Relaxed structures: Si3C2Ge

In Si3C2Ge, every Si atom was replaced by Sn or Pb. Each began in the structure of Si3C2Ge, and the atoms and the lattice relaxed within its symmetry.

Si3C2Ge (Imm2), relaxed in HSE06 (our DFT code):
{"group": "Imm2", "cell": {"a": 3.224, "b": 10.101, "c": 4.807}, "sites": [["C", "4d", 0, 0.3257, 0.9969], ["Ge", "2a", 0, 0, 0.9888], ["Si", "2b", 0, 0.5, 0.8338], ["Si", "4d", 0, 0.1913, 0.7168]]}

Si3C2Ge (Imm2), relaxed in HSEsol+SOC (our DFT code):
{"group": "Imm2", "cell": {"a": 3.206, "b": 10.059, "c": 4.788}, "sites": [["C", "4d", 0, 0.3257, 0.9969], ["Ge", "2a", 0, 0, 0.9884], ["Si", "2b", 0, 0.5, 0.8343], ["Si", "4d", 0, 0.1914, 0.7167]]}

Sn3C2Ge (Imm2), relaxed in r2SCAN (our DFT code):
{"group": "Imm2", "cell": {"a": 3.793, "b": 11.471, "c": 5.415}, "sites": [["C", "4d", 0, 0.328, 0.9993], ["Ge", "2a", 0, 0, 0.9957], ["Sn", "2b", 0, 0.5, 0.8092], ["Sn", "4d", 0, 0.1863, 0.7233]]}

Sn3C2Ge (Imm2), relaxed in HSE06 (our DFT code):
{"group": "Imm2", "cell": {"a": 3.779, "b": 11.43, "c": 5.398}, "sites": [["C", "4d", 0, 0.3278, 0.0007], ["Ge", "2a", 0, 0, 0.0042], ["Sn", "2b", 0, 0.5, 0.1896], ["Sn", "4d", 0, 0.1866, 0.2774]]}

Pb3C2Ge (Imm2), relaxed in r2SCAN (our DFT code):
{"group": "Imm2", "cell": {"a": 3.917, "b": 12.03, "c": 5.758}, "sites": [["C", "4d", 0, 0.3286, 0.9978], ["Ge", "2a", 0, 0, 0.993], ["Pb", "2b", 0, 0.5, 0.8119], ["Pb", "4d", 0, 0.1862, 0.7248]]}

Pb3C2Ge (Imm2), relaxed in HSE06 (our DFT code):
{"group": "Imm2", "cell": {"a": 3.919, "b": 11.911, "c": 5.693}, "sites": [["C", "4d", 0, 0.3286, 0.9983], ["Ge", "2a", 0, 0, 0.9951], ["Pb", "2b", 0, 0.5, 0.8105], ["Pb", "4d", 0, 0.1861, 0.7239]]}

Pb3C2Ge (Imm2), relaxed in HSEsol+SOC (our DFT code):
{"group": "Imm2", "cell": {"a": 3.879, "b": 11.771, "c": 5.61}, "sites": [["C", "4d", 0, 0.3285, 0.9987], ["Ge", "2a", 0, 0, 0.9952], ["Pb", "2b", 0, 0.5, 0.8092], ["Pb", "4d", 0, 0.1858, 0.7241]]}

Pb3C2Ge (Imm2), relaxed in LDA (CP2K):
{"group": "Imm2", "cell": {"a": 3.841, "b": 11.627, "c": 5.534}, "sites": [["C", "4d", 0, 0.3287, 0.9988], ["Ge", "2a", 0, 0, 0.996], ["Pb", "2b", 0, 0.5, 0.8062], ["Pb", "4d", 0, 0.1853, 0.7251]]}
